Relaxed structures: SnGe3STe3

In SnGe3STe3, every Ge atom was replaced by Cd, Hg or Pb. Each began in the structure of SnGe3STe3, and the atoms and the lattice relaxed within its symmetry.

SnGe3STe3 (Pm), relaxed in N12 (VASP):
{"group": "Pm", "cell": {"a": 4.431, "b": 8.209, "c": 5.983, "beta": 94.33}, "sites": [["Ge", "1b", 0.5096, 0.5, 0.4947], ["Ge", "2c", 0.0409, 0.2367, 0.0011], ["S", "1a", 0.3892, 0, 0.0303], ["Sn", "1a", 0.4846, 0, 0.4745], ["Te", "1b", 0.4473, 0.5, 0.0285], ["Te", "2c", 0.9597, 0.2606, 0.5269]]}

SnGe3STe3 (Pm), relaxed in optB88-vdW (CP2K):
{"group": "Pm", "cell": {"a": 4.591, "b": 8.41, "c": 6.18, "beta": 95.45}, "sites": [["Ge", "1b", 0.5182, 0.5, 0.4961], ["Ge", "2c", 0.0398, 0.2347, 0.9965], ["S", "1a", 0.3995, 0, 0.026], ["Sn", "1a", 0.4901, 0, 0.4765], ["Te", "1b", 0.4448, 0.5, 0.0316], ["Te", "2c", 0.9499, 0.2574, 0.5304]]}

SnCd3STe3 (Pm), unstable to distortion according to a learned potential, relaxed in N12 (VASP):
{"group": "Pm", "cell": {"a": 4.364, "b": 8.653, "c": 5.812, "beta": 90.91}, "sites": [["Cd", "1b", 0.4237, 0.5, 0.5124], ["Cd", "2c", 0.0915, 0.2415, 0.0053], ["S", "1a", 0.4276, 0, 0.038], ["Sn", "1a", 0.4351, 0, 0.4824], ["Te", "1b", 0.5125, 0.5, 0.0138], ["Te", "2c", 0.925, 0.2558, 0.5134]]}

SnCd3STe3 (Pm), unstable to distortion according to a learned potential, relaxed in r2SCAN (our DFT code):
{"group": "Pm", "cell": {"a": 4.34, "b": 8.594, "c": 5.979, "beta": 90.94}, "sites": [["Cd", "1b", 0.4523, 0.5, 0.5106], ["Cd", "2c", 0.0495, 0.2411, 0.0069], ["S", "1a", 0.4242, 0, 0.041], ["Sn", "1a", 0.4512, 0, 0.4762], ["Te", "1b", 0.5085, 0.5, 0.0127], ["Te", "2c", 0.9484, 0.256, 0.5148]]}

SnCd3STe3 (Pm), unstable to distortion according to a learned potential, relaxed in HSE06 (our DFT code):
{"group": "Pm", "cell": {"a": 4.415, "b": 8.718, "c": 5.866, "beta": 91.09}, "sites": [["Cd", "1b", 0.4419, 0.5, 0.5107], ["Cd", "2c", 0.0854, 0.239, 0.0038], ["S", "1a", 0.4275, 0, 0.0419], ["Sn", "1a", 0.4477, 0, 0.4867], ["Te", "1b", 0.4912, 0.5, 0.012], ["Te", "2c", 0.9265, 0.2567, 0.5126]]}

SnPb3STe3 (Pmm2), relaxed in B3LYP (our DFT code):
{"group": "Pmm2", "cell": {"a": 4.588, "b": 9.174, "c": 6.705}, "sites": [["Pb", "1b", 0, 0.5, 0.4953], ["Pb", "2h", 0.5, 0.2338, 0.9967], ["S", "1a", 0, 0, 0.0597], ["Sn", "1a", 0, 0, 0.4511], ["Te", "1b", 0, 0.5, 0.0271], ["Te", "2h", 0.5, 0.2451, 0.5287]]}

SnPb3STe3 (Pmm2), relaxed in optB88-vdW (CP2K):
{"group": "Pmm2", "cell": {"a": 4.567, "b": 9.14, "c": 6.618}, "sites": [["Pb", "1b", 0, 0.5, 0.4986], ["Pb", "2h", 0.5, 0.2318, 0.0039], ["S", "1a", 0, 0, 0.0522], ["Sn", "1a", 0, 0, 0.4584], ["Te", "1b", 0, 0.5, 0.0196], ["Te", "2h", 0.5, 0.2443, 0.5237]]}

SnCd3STe3 (Pm), held on the lattice of SnGe3STe3, relaxed in PBEsol (our DFT code):
{"group": "Pm", "cell": {"a": 4.296, "b": 8.228, "c": 5.925, "beta": 91.39}, "sites": [["Cd", "1b", 0.4647, 0.5, 0.5098], ["Cd", "2c", 0.011, 0.2339, 0.0106], ["S", "1a", 0.4515, 0, 0.033], ["Sn", "1a", 0.4654, 0, 0.4755], ["Te", "1b", 0.5013, 0.5, 0.0122], ["Te", "2c", 0.9635, 0.2558, 0.5162]]}

SnCd3STe3 (Pm), held on the lattice of SnGe3STe3, relaxed in N12 (VASP):
{"group": "Pm", "cell": {"a": 4.406, "b": 8.198, "c": 6.001, "beta": 94.19}, "sites": [["Cd", "1b", 0.4505, 0.5, 0.5038], ["Cd", "2c", 0.0458, 0.2481, 0.0042], ["S", "1a", 0.3972, 0, 0.0536], ["Sn", "1a", 0.4479, 0, 0.4803], ["Te", "1b", 0.5406, 0.5, 0.0086], ["Te", "2c", 0.9521, 0.2574, 0.5146]]}

SnCd3STe3 (Pm), held on the lattice of SnGe3STe3, relaxed in r2SCAN (our DFT code):
{"group": "Pm", "cell": {"a": 4.481, "b": 8.271, "c": 6.074, "beta": 94.96}, "sites": [["Cd", "1b", 0.4618, 0.5, 0.504], ["Cd", "2c", 0.0354, 0.2488, 0.0035], ["S", "1a", 0.387, 0, 0.0568], ["Sn", "1a", 0.4553, 0, 0.4835], ["Te", "1b", 0.5367, 0.5, 0.0059], ["Te", "2c", 0.9602, 0.2572, 0.5134]]}

SnCd3STe3 (Pm), held on the lattice of SnGe3STe3, relaxed in HSE06 (our DFT code):
{"group": "Pm", "cell": {"a": 4.448, "b": 8.263, "c": 6.046, "beta": 94.39}, "sites": [["Cd", "1b", 0.4555, 0.5, 0.5044], ["Cd", "2c", 0.0432, 0.2484, 0.0011], ["S", "1a", 0.3903, 0, 0.057], ["Sn", "1a", 0.4506, 0, 0.4858], ["Te", "1b", 0.5405, 0.5, 0.0073], ["Te", "2c", 0.9544, 0.2583, 0.5136]]}
